Relaxed structures: CsKBr2

One point defect at a time was put into CsKBr2: K vacancy; Cs-on-K antisite; O interstitial. The perfect cell has 28 atoms. Its lattice was held, and the atoms relaxed.

A neutral K vacancy in CsKBr2 (R-3m), 28-atom cell, spin-polarized, relaxed in PBE (VASP):
{"group": "R-3", "cell": {"a": 13.153, "c": 24.575}, "sites": [["Br", "6c", 0, 0, 0.2565], ["Br", "18f", 0.0471, 0.8105, 0.4088], ["Br", "18f", 0.057, 0.7921, 0.9224], ["Cs", "3b", 0, 0, 0.5], ["Cs", "18f", 0.0544, 0.8203, 0.1601], ["K", "18f", 0.0433, 0.8082, 0.6668]]}

A neutral Cs-on-K antisite in CsKBr2 (R-3m), 28-atom cell, relaxed in PBE (VASP):
{"group": "R-3", "cell": {"a": 13.153, "c": 24.575}, "sites": [["Br", "6c", 0, 0, 0.2573], ["Br", "18f", 0.0449, 0.8087, 0.4082], ["Br", "18f", 0.0533, 0.8008, 0.9226], ["Cs", "3a", 0, 0, 0], ["Cs", "3b", 0, 0, 0.5], ["Cs", "18f", 0.0534, 0.8147, 0.1655], ["K", "18f", 0.0434, 0.8093, 0.667]]}

A neutral O interstitial in CsKBr2 (R-3m), 28-atom cell, relaxed in PBE (VASP):
{"group": "R3", "cell": {"a": 13.153, "c": 24.575}, "sites": [["Br", "3a", 0, 0, 0.4207], ["Br", "3a", 0, 0, 0.884], ["Br", "9b", 0.0467, 0.8129, 0.5497], ["Br", "9b", 0.0496, 0.8115, 0.0679], ["Br", "9b", 0.1405, 0.4298, 0.4014], ["Br", "9b", 0.1472, 0.4243, 0.8845], ["Cs", "3a", 0, 0, 0.6431], ["Cs", "9b", 0.0497, 0.8158, 0.3106], ["Cs", "9b", 0.1454, 0.4288, 0.6424], ["K", "3a", 0, 0, 0.1439], ["K", "9b", 0.0432, 0.8062, 0.8091], ["K", "9b", 0.1281, 0.4104, 0.1465], ["O", "3a", 0, 0, 0.3465]]}
